Relaxed structures: Sc4Zn3Al

Films of Sc4Zn3Al with (11-20) faces were cut to different thicknesses. Each has the bulk's composition, and bare surfaces. Indices refer to the conventional cell of the ordered crystal (R-3m). On the cubic axes of the simpler crystal in which Al and Zn aren't told apart, (11-20) is of the type {110}. The in-plane lattice was held at the bulk's, and all atoms relaxed.

The (11-20) surface of Sc4Zn3Al (R-3m), 4.7 Å film, relaxed in r2SCAN:
16
Lattice="8.1929 0.0001 0 -2.7287 7.7214 0 0 0 15.3439" pbc="T T F"
Sc 4.162 3.005 6.191
Sc 1.302 4.717 6.191
Sc 6.851 1.023 6.487
Sc -1.387 6.698 6.487
Al 4.096 0 6.692
Zn -1.364 3.861 6.659
Zn 1.593 1.885 6.764
Zn 3.871 5.837 6.764
Zn 5.236 1.976 8.58
Zn 0.228 5.746 8.58
Zn 0 0 8.685
Al 2.732 3.861 8.652
Sc -0.022 2.837 8.857
Sc 5.487 4.884 8.857
Sc 2.667 0.856 9.153
Sc 2.798 6.865 9.153

The (11-20) surface of Sc4Zn3Al (R-3m), 4.7 Å film, relaxed in PBEsol:
16
Lattice="8.1228 0 0 -2.7055 7.6557 0 0 0 15.3439" pbc="T T F"
Sc 4.123 2.977 6.209
Sc 1.295 4.679 6.209
Sc 6.795 1.015 6.49
Sc -1.378 6.641 6.49
Al 4.061 0 6.695
Zn -1.353 3.828 6.671
Zn 1.567 1.863 6.779
Zn 3.85 5.793 6.779
Zn 5.203 1.965 8.565
Al 2.709 3.828 8.649
Zn 0.214 5.691 8.565
Zn 0 0 8.673
Sc -0.025 2.813 8.854
Sc 5.443 4.842 8.854
Sc 2.647 0.851 9.135
Sc 2.77 6.804 9.135

The (11-20) surface of Sc4Zn3Al (R-3m), 7.0 Å film, relaxed in r2SCAN:
24
Lattice="8.1929 0.0001 0 -2.7287 7.7214 0 0 0 17.6879" pbc="T T F"
Al 4.096 0 6.315
Sc 6.831 0.994 6.516
Sc 4.139 2.908 6.466
Sc 1.325 4.813 6.466
Sc -1.366 6.727 6.516
Zn 1.439 1.905 6.599
Zn -1.364 3.861 6.591
Zn 4.025 5.816 6.599
Zn 0 0 8.844
Sc 2.755 0.901 8.844
Zn 5.462 2.016 8.844
Sc -0.015 2.852 8.844
Al 2.732 3.861 8.844
Sc 5.479 4.869 8.844
Zn 0.002 5.705 8.844
Sc 2.709 6.821 8.844
Zn 1.439 1.905 11.089
Zn -1.364 3.861 11.097
Zn 4.025 5.816 11.089
Sc 6.831 0.994 11.172
Sc 4.139 2.908 11.222
Sc 1.325 4.813 11.222
Sc -1.366 6.727 11.172
Al 4.096 0 11.373

The (11-20) surface of Sc4Zn3Al (R-3m), 7.0 Å film, relaxed in PBEsol:
24
Lattice="8.1228 0 0 -2.7055 7.6557 0 0 0 17.6879" pbc="T T F"
Al 4.061 0 6.358
Sc 6.779 0.986 6.539
Sc 4.102 2.888 6.494
Sc 1.315 4.768 6.494
Sc -1.362 6.67 6.539
Zn 1.425 1.887 6.622
Zn -1.353 3.828 6.612
Zn 3.992 5.769 6.622
Zn 0 0 8.844
Sc 2.727 0.893 8.844
Zn 5.412 1.99 8.844
Sc -0.017 2.829 8.844
Al 2.709 3.828 8.844
Sc 5.434 4.827 8.844
Zn 0.005 5.666 8.844
Sc 2.69 6.763 8.844
Sc 6.779 0.986 11.149
Zn 1.425 1.887 11.066
Zn -1.353 3.828 11.076
Zn 3.992 5.769 11.066
Sc -1.362 6.67 11.149
Sc 4.102 2.888 11.194
Sc 1.315 4.768 11.194
Al 4.061 0 11.329

The (11-20) surface of Sc4Zn3Al (R-3m), 9.4 Å film, relaxed in r2SCAN:
32
Lattice="8.1929 0.0001 0 -2.7287 7.7214 0 0 0 20.0318" pbc="T T F"
Al 4.096 0 6.355
Sc 4.161 2.899 6.367
Sc 1.303 4.822 6.367
Sc 6.831 0.988 6.471
Sc -1.367 6.733 6.471
Zn 1.454 1.918 6.626
Zn -1.364 3.861 6.592
Zn 4.011 5.804 6.626
Al 2.732 3.861 8.707
Zn 0 0 8.815
Zn 5.434 1.99 8.792
Zn 0.03 5.731 8.792
Sc 2.731 0.919 8.898
Sc -0.025 2.863 8.888
Sc 5.489 4.858 8.888
Sc 2.733 6.803 8.898
Sc 6.854 0.997 11.144
Sc 4.098 2.942 11.134
Sc 1.367 4.78 11.134
Sc -1.39 6.724 11.144
Zn 1.395 1.87 11.24
Zn -1.364 3.861 11.217
Zn 4.069 5.851 11.24
Al 4.096 0 11.325
Zn 0 0 13.439
Zn 5.375 1.943 13.406
Zn 0.089 5.779 13.406
Sc -0.003 2.873 13.56
Sc 5.467 4.849 13.56
Sc 2.668 0.962 13.665
Al 2.732 3.861 13.677
Sc 2.796 6.76 13.665

The (11-20) surface of Sc4Zn3Al (R-3m), 9.4 Å film, relaxed in PBEsol:
32
Lattice="8.1228 0 0 -2.7055 7.6557 0 0 0 20.0318" pbc="T T F"
Al 4.061 0 6.41
Sc 4.121 2.878 6.4
Sc 1.296 4.777 6.4
Sc 6.779 0.979 6.5
Sc -1.361 6.677 6.5
Zn -1.353 3.828 6.629
Zn 1.441 1.896 6.664
Zn 3.977 5.76 6.664
Al 2.709 3.828 8.718
Zn 0 0 8.817
Zn 5.385 1.966 8.792
Zn 0.033 5.689 8.792
Sc 2.704 0.91 8.917
Sc -0.026 2.838 8.902
Sc 5.443 4.818 8.902
Sc 2.713 6.745 8.917
Sc 6.796 0.99 11.13
Sc 4.066 2.918 11.114
Sc 1.351 4.738 11.114
Sc -1.379 6.666 11.13
Zn 1.385 1.862 11.24
Zn -1.353 3.828 11.215
Zn 4.032 5.794 11.24
Al 4.061 0 11.313
Zn 0 0 13.403
Zn 5.329 1.932 13.368
Zn 0.088 5.724 13.368
Sc -0.008 2.849 13.532
Sc 5.426 4.806 13.532
Sc 2.649 0.95 13.631
Al 2.709 3.828 13.622
Sc 2.769 6.706 13.631

The (11-20) surface of Sc4Zn3Al (R-3m), 11.7 Å film, relaxed in r2SCAN:
40
Lattice="8.1929 0.0001 0 -2.7287 7.7214 0 0 0 22.3757" pbc="T T F"
Al 4.096 0 6.335
Sc 4.14 2.898 6.42
Sc 1.324 4.823 6.42
Sc 6.827 0.987 6.475
Sc -1.363 6.734 6.475
Zn 1.429 1.916 6.593
Zn -1.364 3.861 6.554
Zn 4.035 5.805 6.593
Zn 0 0 8.791
Sc 2.71 0.929 8.838
Zn 5.433 1.961 8.82
Sc -0.038 2.872 8.84
Al 2.732 3.861 8.782
Sc 5.503 4.85 8.84
Zn 0.031 5.761 8.82
Sc 2.754 6.792 8.838
Al 4.096 0 11.188
Sc 6.863 0.975 11.188
Zn 1.415 1.932 11.188
Sc 4.122 2.918 11.188
Zn -1.364 3.861 11.188
Sc 1.342 4.803 11.188
Zn 4.049 5.79 11.188
Sc -1.399 6.746 11.188
Sc 2.71 0.929 13.538
Sc -0.038 2.872 13.535
Sc 5.503 4.85 13.535
Sc 2.754 6.792 13.538
Zn 0 0 13.585
Zn 5.433 1.961 13.556
Al 2.732 3.861 13.594
Zn 0.031 5.761 13.556
Zn 1.429 1.916 15.783
Zn -1.364 3.861 15.822
Zn 4.035 5.805 15.783
Sc 6.827 0.987 15.901
Sc -1.363 6.734 15.901
Al 4.096 0 16.04
Sc 4.14 2.898 15.955
Sc 1.324 4.823 15.955

The (11-20) surface of Sc4Zn3Al (R-3m), 11.7 Å film, relaxed in PBEsol:
40
Lattice="8.1228 0 0 -2.7055 7.6557 0 0 0 22.3757" pbc="T T F"
Al 4.061 0 6.393
Sc 6.774 0.977 6.524
Sc 4.1 2.878 6.471
Sc 1.317 4.778 6.471
Sc -1.357 6.679 6.524
Zn 1.416 1.896 6.636
Zn -1.353 3.828 6.598
Zn 4.001 5.76 6.636
Zn 0 0 8.815
Zn 5.384 1.94 8.84
Al 2.709 3.828 8.811
Zn 0.033 5.716 8.84
Sc 2.686 0.921 8.864
Sc -0.037 2.848 8.86
Sc 5.455 4.808 8.86
Sc 2.731 6.735 8.864
Al 4.061 0 11.188
Sc 6.803 0.967 11.188
Zn 1.402 1.918 11.188
Sc 4.09 2.891 11.188
Zn -1.353 3.828 11.188
Sc 1.327 4.764 11.188
Zn 4.016 5.738 11.188
Sc -1.386 6.689 11.188
Sc 2.686 0.921 13.512
Zn 5.384 1.94 13.536
Sc -0.037 2.848 13.516
Sc 5.455 4.808 13.516
Zn 0.033 5.716 13.536
Sc 2.731 6.735 13.512
Zn 0 0 13.56
Al 2.709 3.828 13.564
Zn 1.416 1.896 15.739
Zn 4.001 5.76 15.739
Zn -1.353 3.828 15.778
Sc 6.774 0.977 15.851
Sc 4.1 2.878 15.905
Sc 1.317 4.778 15.905
Sc -1.357 6.679 15.851
Al 4.061 0 15.983
